Relaxed structures: Mo3Ga

A uniaxial stress strained Mo3Ga along [001]. Positive strain is tensile. The atoms and the rest of the lattice relaxed, so that the only stress is the imposed one.

Mo3Ga (Pm-3n), -1.5% uniaxial strain along [001], relaxed in r2SCAN (VASP):
{"group": "P4_2/mmc", "cell": {"a": 4.96, "c": 4.868}, "sites": [["Ga", "2c", 0, 0.5, 0], ["Mo", "2e", 0, 0, 0.25], ["Mo", "4k", 0.2504, 0.5, 0.5]]}

Mo3Ga (Pm-3n), -1.5% uniaxial strain along [001], relaxed in PBE (VASP):
{"group": "P4_2/mmc", "cell": {"a": 4.984, "c": 4.891}, "sites": [["Ga", "2c", 0, 0.5, 0], ["Mo", "2e", 0, 0, 0.25], ["Mo", "4k", 0.2505, 0.5, 0.5]]}

Mo3Ga (Pm-3n), -0.75% uniaxial strain along [001], relaxed in r2SCAN (VASP):
{"group": "P4_2/mmc", "cell": {"a": 4.951, "c": 4.905}, "sites": [["Ga", "2c", 0, 0.5, 0], ["Mo", "2e", 0, 0, 0.25], ["Mo", "4k", 0.2502, 0.5, 0.5]]}

Mo3Ga (Pm-3n), -0.75% uniaxial strain along [001], relaxed in PBE (VASP):
{"group": "P4_2/mmc", "cell": {"a": 4.975, "c": 4.929}, "sites": [["Ga", "2c", 0, 0.5, 0], ["Mo", "2e", 0, 0, 0.25], ["Mo", "4k", 0.2502, 0.5, 0.5]]}

Mo3Ga (Pm-3n), +0.75% uniaxial strain along [001], relaxed in r2SCAN (VASP):
{"group": "P4_2/mmc", "cell": {"a": 4.934, "c": 4.98}, "sites": [["Ga", "2c", 0, 0.5, 0], ["Mo", "2e", 0, 0, 0.25], ["Mo", "4k", 0.2498, 0.5, 0.5]]}

Mo3Ga (Pm-3n), +0.75% uniaxial strain along [001], relaxed in PBE (VASP):
{"group": "P4_2/mmc", "cell": {"a": 4.957, "c": 5.003}, "sites": [["Ga", "2c", 0, 0.5, 0], ["Mo", "2e", 0, 0, 0.25], ["Mo", "4k", 0.2498, 0.5, 0.5]]}

Mo3Ga (Pm-3n), +1.5% uniaxial strain along [001], relaxed in r2SCAN (VASP):
{"group": "P4_2/mmc", "cell": {"a": 4.926, "c": 5.017}, "sites": [["Ga", "2c", 0, 0.5, 0], ["Mo", "2e", 0, 0, 0.25], ["Mo", "4k", 0.2496, 0.5, 0.5]]}

Mo3Ga (Pm-3n), +1.5% uniaxial strain along [001], relaxed in PBE (VASP):
{"group": "P4_2/mmc", "cell": {"a": 4.949, "c": 5.04}, "sites": [["Ga", "2c", 0, 0.5, 0], ["Mo", "2e", 0, 0, 0.25], ["Mo", "4k", 0.2495, 0.5, 0.5]]}

Mo3Ga (Pm-3n), +1.5% uniaxial strain along [001], other dimensions held, relaxed in r2SCAN (VASP):
{"group": "P4_2/mmc", "cell": {"a": 4.942, "c": 5.017}, "sites": [["Ga", "2c", 0, 0.5, 0], ["Mo", "2e", 0, 0, 0.25], ["Mo", "4k", 0.2496, 0.5, 0.5]]}

Mo3Ga (Pm-3n), +1.5% uniaxial strain along [001], other dimensions held, relaxed in PBE (VASP):
{"group": "P4_2/mmc", "cell": {"a": 4.966, "c": 5.04}, "sites": [["Ga", "2c", 0, 0.5, 0], ["Mo", "2e", 0, 0, 0.25], ["Mo", "4k", 0.2496, 0.5, 0.5]]}
